Relaxed structures: Mg2Zn2STe3

In Mg2Zn2STe3, every Mg atom was replaced by Be or Cd. Each began in the structure of Mg2Zn2STe3, and the atoms and the lattice relaxed within its symmetry.

Mg2Zn2STe3 (R3m), relaxed in HSE06 (our DFT code):
{"group": "R3m", "cell": {"a": 4.317, "c": 42.773}, "sites": [["Mg", "3a", 0, 0, 0.3763], ["Mg", "3a", 0, 0, 0.8684], ["S", "3a", 0, 0, 0.8113], ["Te", "3a", 0, 0, 0.0687], ["Te", "3a", 0, 0, 0.3111], ["Te", "3a", 0, 0, 0.5611], ["Zn", "3a", 0, 0, 0.1304], ["Zn", "3a", 0, 0, 0.6228]]}

Mg2Zn2STe3 (R3m), relaxed in GAM (VASP):
{"group": "R3m", "cell": {"a": 4.427, "c": 43.327}, "sites": [["Mg", "3a", 0, 0, 0.1313], ["Mg", "3a", 0, 0, 0.6234], ["S", "3a", 0, 0, 0.1878], ["Te", "3a", 0, 0, 0.4396], ["Te", "3a", 0, 0, 0.6887], ["Te", "3a", 0, 0, 0.932], ["Zn", "3a", 0, 0, 0.3773], ["Zn", "3a", 0, 0, 0.87]]}

Mg2Zn2STe3 (R3m), relaxed in WC (SIESTA):
{"group": "R3m", "cell": {"a": 4.271, "c": 42.573}, "sites": [["Mg", "3a", 0, 0, 0.376], ["Mg", "3a", 0, 0, 0.8677], ["S", "3a", 0, 0, 0.8102], ["Te", "3a", 0, 0, 0.0696], ["Te", "3a", 0, 0, 0.3105], ["Te", "3a", 0, 0, 0.5615], ["Zn", "3a", 0, 0, 0.1314], ["Zn", "3a", 0, 0, 0.623]]}

Be2Zn2STe3 (R3m), relaxed in PBEsol (our DFT code):
{"group": "R3m", "cell": {"a": 4.008, "c": 39.169}, "sites": [["Be", "3a", 0, 0, 0.1318], ["Be", "3a", 0, 0, 0.6225], ["S", "3a", 0, 0, 0.1847], ["Te", "3a", 0, 0, 0.4442], ["Te", "3a", 0, 0, 0.6841], ["Te", "3a", 0, 0, 0.9358], ["Zn", "3a", 0, 0, 0.3781], ["Zn", "3a", 0, 0, 0.8688]]}

Be2Zn2STe3 (R3m), relaxed in r2SCAN (our DFT code):
{"group": "R3m", "cell": {"a": 4.043, "c": 39.47}, "sites": [["Be", "3a", 0, 0, 0.1319], ["Be", "3a", 0, 0, 0.6226], ["S", "3a", 0, 0, 0.1847], ["Te", "3a", 0, 0, 0.4441], ["Te", "3a", 0, 0, 0.6843], ["Te", "3a", 0, 0, 0.9357], ["Zn", "3a", 0, 0, 0.3779], ["Zn", "3a", 0, 0, 0.8689]]}

Be2Zn2STe3 (R3m), relaxed in GAM (VASP):
{"group": "R3m", "cell": {"a": 4.127, "c": 40.305}, "sites": [["Be", "3a", 0, 0, 0.3773], ["Be", "3a", 0, 0, 0.868], ["S", "3a", 0, 0, 0.8158], ["Te", "3a", 0, 0, 0.0638], ["Te", "3a", 0, 0, 0.3161], ["Te", "3a", 0, 0, 0.5557], ["Zn", "3a", 0, 0, 0.1309], ["Zn", "3a", 0, 0, 0.6224]]}

Cd2Zn2STe3 (R3m), unstable to distortion according to a learned potential, relaxed in HSE06 (our DFT code):
{"group": "R3m", "cell": {"a": 4.363, "c": 43.255}, "sites": [["Cd", "3a", 0, 0, 0.3756], ["Cd", "3a", 0, 0, 0.8687], ["S", "3a", 0, 0, 0.8101], ["Te", "3a", 0, 0, 0.069], ["Te", "3a", 0, 0, 0.3106], ["Te", "3a", 0, 0, 0.5624], ["Zn", "3a", 0, 0, 0.13], ["Zn", "3a", 0, 0, 0.6235]]}

Cd2Zn2STe3 (R3m), unstable to distortion according to a learned potential, relaxed in WC (SIESTA):
{"group": "R3m", "cell": {"a": 4.281, "c": 42.828}, "sites": [["Cd", "3a", 0, 0, 0.3754], ["Cd", "3a", 0, 0, 0.8677], ["S", "3a", 0, 0, 0.8094], ["Te", "3a", 0, 0, 0.0698], ["Te", "3a", 0, 0, 0.3106], ["Te", "3a", 0, 0, 0.5624], ["Zn", "3a", 0, 0, 0.1312], ["Zn", "3a", 0, 0, 0.6235]]}

Cd2Zn2STe3 (R3m), held on the lattice of Mg2Zn2STe3, relaxed in HSE06 (our DFT code):
{"group": "R3m", "cell": {"a": 4.317, "c": 42.773}, "sites": [["Cd", "3a", 0, 0, 0.1315], ["Cd", "3a", 0, 0, 0.6245], ["S", "3a", 0, 0, 0.1902], ["Te", "3a", 0, 0, 0.4376], ["Te", "3a", 0, 0, 0.6895], ["Te", "3a", 0, 0, 0.9308], ["Zn", "3a", 0, 0, 0.3764], ["Zn", "3a", 0, 0, 0.8696]]}

Cd2Zn2STe3 (R3m), held on the lattice of Mg2Zn2STe3, relaxed in PBEsol (our DFT code):
{"group": "R3m", "cell": {"a": 4.271, "c": 42.576}, "sites": [["Cd", "3a", 0, 0, 0.3753], ["Cd", "3a", 0, 0, 0.8682], ["S", "3a", 0, 0, 0.8096], ["Te", "3a", 0, 0, 0.0695], ["Te", "3a", 0, 0, 0.3105], ["Te", "3a", 0, 0, 0.5627], ["Zn", "3a", 0, 0, 0.1306], ["Zn", "3a", 0, 0, 0.6236]]}

Cd2Zn2STe3 (R3m), held on the lattice of Mg2Zn2STe3, relaxed in r2SCAN (our DFT code):
{"group": "R3m", "cell": {"a": 4.307, "c": 42.677}, "sites": [["Cd", "3a", 0, 0, 0.3754], ["Cd", "3a", 0, 0, 0.8684], ["S", "3a", 0, 0, 0.8096], ["Te", "3a", 0, 0, 0.0694], ["Te", "3a", 0, 0, 0.3104], ["Te", "3a", 0, 0, 0.5626], ["Zn", "3a", 0, 0, 0.1305], ["Zn", "3a", 0, 0, 0.6236]]}
